Relaxed structures: CoCuIn2

One point defect at a time was put into CoCuIn2: In-on-Co antisite; Cu-on-In antisite (next to 6 Co). The perfect cell has 36 atoms. Its lattice was held, and the atoms relaxed.

A neutral In-on-Co antisite in CoCuIn2 (P6/mmm), 36-atom cell, spin-polarized, relaxed in r2SCAN:
{"group": "Cmmm", "cell": {"a": 9.095, "b": 15.754, "c": 9.014}, "sites": [["Co", "4e", 0.25, 0.25, 0], ["Co", "4i", 0, 0.1629, 0], ["Co", "8p", 0.2446, 0.0861, 0], ["Cu", "2c", 0, 0.5, 0.5], ["Cu", "4f", 0.25, 0.25, 0.5], ["Cu", "4j", 0, 0.1681, 0.5], ["Cu", "8q", 0.2469, 0.086, 0.5], ["In", "2a", 0, 0, 0], ["In", "2b", 0, 0.5, 0], ["In", "2d", 0, 0, 0.5], ["In", "4i", 0, 0.3239, 0], ["In", "4j", 0, 0.3343, 0.5], ["In", "8o", 0.1838, 0.5, 0.2594], ["In", "16r", 0.1657, 0.1682, 0.2496]]}

A neutral In-on-Co antisite in CoCuIn2 (P6/mmm), 36-atom cell, spin-polarized, relaxed in PBEsol:
{"group": "Cmmm", "cell": {"a": 9.04, "b": 15.657, "c": 8.832}, "sites": [["Co", "4e", 0.25, 0.25, 0], ["Co", "4i", 0, 0.3379, 0], ["Co", "8p", 0.249, 0.4149, 0], ["Cu", "2d", 0, 0, 0.5], ["Cu", "4f", 0.25, 0.25, 0.5], ["Cu", "4j", 0, 0.3317, 0.5], ["Cu", "8q", 0.2464, 0.4135, 0.5], ["In", "2a", 0, 0, 0], ["In", "2b", 0, 0.5, 0], ["In", "2c", 0, 0.5, 0.5], ["In", "4i", 0, 0.1774, 0], ["In", "4j", 0, 0.1656, 0.5], ["In", "8o", 0.1895, 0, 0.2549], ["In", "16r", 0.1654, 0.3312, 0.2426]]}

A neutral In-on-Co antisite in CoCuIn2 (P6/mmm), 36-atom cell, spin-polarized, relaxed in r2SCAN+rVV10:
{"group": "Cmmm", "cell": {"a": 9.055, "b": 15.684, "c": 8.965}, "sites": [["Co", "4e", 0.25, 0.25, 0], ["Co", "4i", 0, 0.1629, 0], ["Co", "8p", 0.2448, 0.0859, 0], ["Cu", "2c", 0, 0.5, 0.5], ["Cu", "4f", 0.25, 0.25, 0.5], ["Cu", "4j", 0, 0.168, 0.5], ["Cu", "8q", 0.247, 0.086, 0.5], ["In", "2a", 0, 0, 0], ["In", "2b", 0, 0.5, 0], ["In", "2d", 0, 0, 0.5], ["In", "4i", 0, 0.324, 0], ["In", "4j", 0, 0.3342, 0.5], ["In", "8o", 0.1838, 0.5, 0.2592], ["In", "16r", 0.1657, 0.1683, 0.2495]]}

A neutral Cu-on-In antisite (next to 6 Co) in CoCuIn2 (P6/mmm), 36-atom cell, spin-polarized, relaxed in r2SCAN:
{"group": "P6/mmm", "cell": {"a": 9.095, "c": 9.014}, "sites": [["Co", "3f", 0, 0.5, 0], ["Co", "6l", 0.1621, 0.3242, 0], ["Cu", "1a", 0, 0, 0], ["Cu", "3g", 0, 0.5, 0.5], ["Cu", "6m", 0.1668, 0.3335, 0.5], ["In", "1b", 0, 0, 0.5], ["In", "2c", "1/3", "2/3", 0], ["In", "2d", "1/3", "2/3", 0.5], ["In", "12n", 0, 0.3319, 0.2486]]}

A neutral Cu-on-In antisite (next to 6 Co) in CoCuIn2 (P6/mmm), 36-atom cell, spin-polarized, relaxed in PBEsol:
{"group": "P6/mmm", "cell": {"a": 9.04, "c": 8.832}, "sites": [["Co", "3f", 0, 0.5, 0], ["Co", "6l", 0.1588, 0.3177, 0], ["Cu", "1a", 0, 0, 0], ["Cu", "3g", 0, 0.5, 0.5], ["Cu", "6m", 0.1668, 0.3336, 0.5], ["In", "1b", 0, 0, 0.5], ["In", "2c", "1/3", "2/3", 0], ["In", "2d", "1/3", "2/3", 0.5], ["In", "12n", 0, 0.3333, 0.2442]]}

A neutral Cu-on-In antisite (next to 6 Co) in CoCuIn2 (P6/mmm), 36-atom cell, spin-polarized, relaxed in r2SCAN+rVV10:
{"group": "P6/mmm", "cell": {"a": 9.055, "c": 8.965}, "sites": [["Co", "3f", 0, 0.5, 0], ["Co", "6l", 0.1621, 0.3242, 0], ["Cu", "1a", 0, 0, 0], ["Cu", "3g", 0, 0.5, 0.5], ["Cu", "6m", 0.1668, 0.3335, 0.5], ["In", "1b", 0, 0, 0.5], ["In", "2c", "1/3", "2/3", 0], ["In", "2d", "1/3", "2/3", 0.5], ["In", "12n", 0, 0.3319, 0.2487]]}
